Relaxed structures: MoSeTe

Biaxial strain was applied to MoSeTe in the (0001) plane. Positive strain is tensile. The atoms and the rest of the lattice relaxed, so that the only stress is the imposed one.

MoSeTe (P-6m2), -1% biaxial strain in the (0001) plane, relaxed in rev-vdW-DF2 (VASP):
{"group": "P-6m2", "cell": {"a": 3.382, "c": 13.608}, "sites": [["Mo", "1a", 0, 0, 0], ["Mo", "1d", "1/3", "2/3", 0.5], ["Se", "2g", 0, 0, 0.3786], ["Te", "2h", "1/3", "2/3", 0.1378]]}

MoSeTe (P-6m2), -2% biaxial strain in the (0001) plane, relaxed in rev-vdW-DF2 (VASP):
{"group": "P-6m2", "cell": {"a": 3.347, "c": 13.676}, "sites": [["Mo", "1a", 0, 0, 0], ["Mo", "1d", "1/3", "2/3", 0.5], ["Se", "2g", 0, 0, 0.3784], ["Te", "2h", "1/3", "2/3", 0.1382]]}

MoSeTe (P-6m2), -3% biaxial strain in the (0001) plane, relaxed in rev-vdW-DF2 (VASP):
{"group": "P-6m2", "cell": {"a": 3.313, "c": 13.748}, "sites": [["Mo", "1a", 0, 0, 0], ["Mo", "1d", "1/3", "2/3", 0.5], ["Se", "2g", 0, 0, 0.3782], ["Te", "2h", "1/3", "2/3", 0.1385]]}

MoSeTe (P-6m2), -3% biaxial strain in the (0001) plane, other dimensions held, relaxed in rev-vdW-DF2 (VASP):
{"group": "P-6m2", "cell": {"a": 3.313, "c": 13.54}, "sites": [["Mo", "1a", 0, 0, 0], ["Mo", "1d", "1/3", "2/3", 0.5], ["Se", "2g", 0, 0, 0.3765], ["Te", "2h", "1/3", "2/3", 0.1404]]}
